Relaxed structures: Sn3S2Se4

The S and Se atoms of Sn3S2Se4 were arranged in different patterns on the sites that they share. All patterns used one cell of 9 atoms with 6 of these sites, and the atoms and the lattice relaxed.

Sn3S2Se4 (P-3m1), P-3m1 order with 33% unlike pairs, relaxed in PBE+D3(BJ) (GPAW):
{"group": "P-3m1", "cell": {"a": 3.778, "c": 17.794}, "sites": [["S", "2d", "1/3", "2/3", 0.253], ["Se", "2d", "1/3", "2/3", 0.5903], ["Se", "2d", "1/3", "2/3", 0.9185], ["Sn", "1b", 0, 0, 0.5], ["Sn", "2c", 0, 0, 0.1716]]}

Sn3S2Se4 (P-3m1), P-3m1 order with 17% unlike pairs, relaxed in PBE+D3(BJ) (GPAW):
{"group": "P-3m1", "cell": {"a": 3.778, "c": 17.776}, "sites": [["S", "2d", "1/3", "2/3", 0.0809], ["Se", "2d", "1/3", "2/3", 0.4194], ["Se", "2d", "1/3", "2/3", 0.7617], ["Sn", "1a", 0, 0, 0], ["Sn", "2c", 0, 0, 0.3288]]}
